Relaxed structures: MgRh4Al3

One point defect at a time was put into MgRh4Al3: Mg vacancy; Rh-on-Al antisite (site 2 of 3); He interstitial. The perfect cell has 32 atoms. Its lattice was held, and the atoms relaxed.

MgRh4Al3 (P4/mmm), relaxed in r2SCAN+SOC:
{"group": "P4/mmm", "cell": {"a": 4.234, "c": 6.007}, "sites": [["Al", "1b", 0, 0, 0.5], ["Al", "1c", 0.5, 0.5, 0], ["Al", "1d", 0.5, 0.5, 0.5], ["Mg", "1a", 0, 0, 0], ["Rh", "4i", 0, 0.5, 0.2568]]}

A neutral Mg vacancy in MgRh4Al3 (P4/mmm), 32-atom cell, relaxed in r2SCAN:
{"group": "I4/mmm", "cell": {"a": 8.467, "c": 12.014}, "sites": [["Al", "4d", 0, 0.5, 0.25], ["Al", "4e", 0, 0, 0.2476], ["Al", "8f", 0.25, 0.25, 0.25], ["Al", "8h", 0.2469, 0.2469, 0], ["Mg", "2b", 0, 0, 0.5], ["Mg", "4c", 0, 0.5, 0], ["Rh", "16n", 0, 0.2462, 0.1265], ["Rh", "16n", 0, 0.2495, 0.3716]]}

A neutral Mg vacancy in MgRh4Al3 (P4/mmm), 32-atom cell, relaxed in PBEsol:
{"group": "I4/mmm", "cell": {"a": 8.449, "c": 11.992}, "sites": [["Al", "4d", 0, 0.5, 0.25], ["Al", "4e", 0, 0, 0.2476], ["Al", "8f", 0.25, 0.25, 0.25], ["Al", "8h", 0.2469, 0.2469, 0], ["Mg", "2b", 0, 0, 0.5], ["Mg", "4c", 0, 0.5, 0], ["Rh", "16n", 0, 0.2458, 0.1263], ["Rh", "16n", 0, 0.2495, 0.3715]]}

A neutral Mg vacancy in MgRh4Al3 (P4/mmm), 32-atom cell, relaxed in r2SCAN+SOC:
{"group": "I4/mmm", "cell": {"a": 8.468, "c": 12.014}, "sites": [["Al", "4d", 0, 0.5, 0.25], ["Al", "4e", 0, 0, 0.2476], ["Al", "8f", 0.25, 0.25, 0.25], ["Al", "8h", 0.2469, 0.2469, 0], ["Mg", "2b", 0, 0, 0.5], ["Mg", "4c", 0, 0.5, 0], ["Rh", "16n", 0, 0.2462, 0.1265], ["Rh", "16n", 0, 0.2495, 0.3716]]}

A neutral Rh-on-Al antisite (site 2 of 3) in MgRh4Al3 (P4/mmm), 32-atom cell, relaxed in r2SCAN:
{"group": "I4/mmm", "cell": {"a": 8.467, "c": 12.014}, "sites": [["Al", "2a", 0, 0, 0], ["Al", "4c", 0, 0.5, 0], ["Al", "4d", 0, 0.5, 0.25], ["Al", "4e", 0, 0, 0.2518], ["Al", "8f", 0.25, 0.25, 0.25], ["Mg", "8h", 0.2465, 0.2465, 0.5], ["Rh", "2b", 0, 0, 0.5], ["Rh", "16n", 0, 0.2494, 0.1272], ["Rh", "16n", 0, 0.2526, 0.3688]]}

A neutral Rh-on-Al antisite (site 2 of 3) in MgRh4Al3 (P4/mmm), 32-atom cell, relaxed in PBEsol:
{"group": "I4/mmm", "cell": {"a": 8.449, "c": 11.992}, "sites": [["Al", "2a", 0, 0, 0], ["Al", "4c", 0, 0.5, 0], ["Al", "4d", 0, 0.5, 0.25], ["Al", "4e", 0, 0, 0.2521], ["Al", "8f", 0.25, 0.25, 0.25], ["Mg", "8h", 0.2463, 0.2463, 0.5], ["Rh", "2b", 0, 0, 0.5], ["Rh", "16n", 0, 0.2494, 0.1273], ["Rh", "16n", 0, 0.2523, 0.3689]]}

A neutral Rh-on-Al antisite (site 2 of 3) in MgRh4Al3 (P4/mmm), 32-atom cell, relaxed in r2SCAN+SOC:
{"group": "I4/mmm", "cell": {"a": 8.468, "c": 12.014}, "sites": [["Al", "2a", 0, 0, 0], ["Al", "4c", 0, 0.5, 0], ["Al", "4d", 0, 0.5, 0.25], ["Al", "4e", 0, 0, 0.2519], ["Al", "8f", 0.25, 0.25, 0.25], ["Mg", "8h", 0.2466, 0.2466, 0.5], ["Rh", "2b", 0, 0, 0.5], ["Rh", "16n", 0, 0.2493, 0.1272], ["Rh", "16n", 0, 0.2527, 0.3689]]}

A neutral He interstitial in MgRh4Al3 (P4/mmm), 32-atom cell, relaxed in r2SCAN:
33
Lattice="0 8.4675 0 -8.4675 0 0 4.2337 4.2337 6.0069" pbc="T T T"
Al -6.332 1.977 0
Al -2.16 2.039 0
He -7.29 4.182 0
Mg -4.257 4.185 0
Mg -0.395 4.186 0
Al -2.161 6.331 0
Al -6.333 6.391 0
Mg -4.245 8.418 0
Mg -0.014 8.418 0
Rh -0.001 2.079 1.532
Rh -0.002 6.291 1.532
Rh -6.356 8.418 1.543
Rh -2.141 8.418 1.504
Rh -4.251 2.064 1.554
Rh -2.202 4.185 1.592
Rh -4.251 6.306 1.554
Rh -6.253 4.185 1.69
Al -0.009 8.419 2.941
Al -0.01 4.185 2.996
Al -2.127 6.297 2.987
Al 2.106 6.306 3.02
Al -4.243 8.418 3.011
Al -2.127 10.54 2.987
Al 2.106 10.53 3.02
Al -4.242 4.185 3.066
Rh -2.02 8.418 4.317
Rh 2.032 8.418 4.414
Rh -2.123 4.185 4.464
Rh 2.093 4.185 4.503
Rh -4.235 6.313 4.475
Rh -0.017 6.297 4.453
Rh -4.235 10.524 4.475
Rh -0.017 10.539 4.453

A neutral He interstitial in MgRh4Al3 (P4/mmm), 32-atom cell, relaxed in PBEsol:
33
Lattice="0 8.4492 0 -8.4492 0 0 4.2246 4.2246 5.9958" pbc="T T T"
Al -6.326 1.966 0
Al -2.156 2.04 0
He -7.195 4.175 0
Mg -4.256 4.175 0
Mg -0.352 4.177 0
Al -2.156 6.312 0
Al -6.326 6.385 0
Mg -4.239 8.4 0
Mg -0.017 8.4 0
Rh -0.002 2.075 1.53
Rh -0.002 6.276 1.53
Rh -6.345 8.4 1.544
Rh -2.138 8.4 1.499
Rh -4.249 2.063 1.551
Rh -2.193 4.175 1.58
Rh -4.249 6.288 1.551
Rh -6.257 4.175 1.703
Al -0.006 8.4 2.936
Al -0.018 4.176 2.995
Al -2.126 6.279 2.975
Al 2.099 6.297 3.021
Al -4.243 8.4 3.001
Al -2.126 10.521 2.975
Al 2.099 10.503 3.021
Al -4.231 4.176 3.06
Rh -2.032 8.4 4.293
Rh -0.025 6.287 4.445
Rh 2.032 8.4 4.415
Rh -0.025 10.513 4.445
Rh -2.121 4.176 4.452
Rh 2.086 4.176 4.497
Rh -4.226 6.3 4.465
Rh -4.226 10.501 4.466

A neutral He interstitial in MgRh4Al3 (P4/mmm), 32-atom cell, relaxed in r2SCAN+SOC:
33
Lattice="0 8.468 0 -8.468 0 0 4.234 4.234 6.0069" pbc="T T T"
Al -6.333 1.98 0
Al -2.161 2.038 0
He -7.297 4.184 0
Mg -4.257 4.185 0
Mg -0.397 4.185 0
Al -2.161 6.332 0
Al -6.333 6.39 0
Mg -4.245 8.419 0
Mg -0.014 8.419 0
Rh -0.002 2.079 1.532
Rh -0.002 6.291 1.532
Rh -6.356 8.419 1.543
Rh -2.141 8.419 1.504
Rh -4.251 2.064 1.554
Rh -2.202 4.185 1.593
Rh -4.251 6.306 1.554
Rh -6.252 4.185 1.688
Al -0.009 8.419 2.94
Al -0.008 4.185 2.996
Al -2.127 6.298 2.987
Al 2.107 6.306 3.02
Al -4.242 8.419 3.011
Al -2.127 10.54 2.987
Al 2.107 10.532 3.02
Al -4.243 4.185 3.067
Rh -2.018 8.419 4.319
Rh 2.032 8.419 4.414
Rh -2.122 4.185 4.464
Rh 2.093 4.185 4.503
Rh -4.236 6.313 4.475
Rh -0.017 6.298 4.453
Rh -4.236 10.525 4.475
Rh -0.017 10.54 4.453
